Computed properties of CoNbSe4 (P-6m2)

CoNbSe4 was modelled from FeNbSe4 (P-6m2; itself made from MoTe2 by substitution) by replacing Fe by Co.

How was it computed?
We optimised the atoms and lattice with plane-wave rev-vdW-DF2 in VASP, keeping the symmetry.

Computing times, on virtual CPUs of a shared server
Method | k-points | One run
rev-vdW-DF2 (VASP) | 14×14×3 | 1.7 min on 4 CPUs
One run is the wall time to compute the 6-atom cell from scratch, at fixed geometry with those k-points, plus any analysis of its bands, orbitals and charges, which differs between methods.

The density of states is a broadened average over interpolated bands, and can be 20% or more from the value at the Fermi level itself. The properties listed below are for a state with no moment on Co.

Where are the atoms?
The crystal is hexagonal (P-6m2). Its primitive cell in POSCAR format:
CoNbSe4
1.0
-1.7074 2.9573 0
-1.7074 -2.9573 0
0 0 12.002
Co Se Nb
1 4 1
Direct
0.3333 0.6667 0.5
0 0 0.3874
0.3333 0.6667 0.8587
0.3333 0.6667 0.1413
0 0 0.6126
0 0 0

What does the calculation predict?
Property | rev-vdW-DF2
Formation energy (eV/atom) | −0.524
Volume per atom (Å³) | 20.20
Density of states at E_F (states/eV per atom) | 0.80

It has no band gap in rev-vdW-DF2, and the states at the Fermi level are mainly Co d, Nb d and Se p.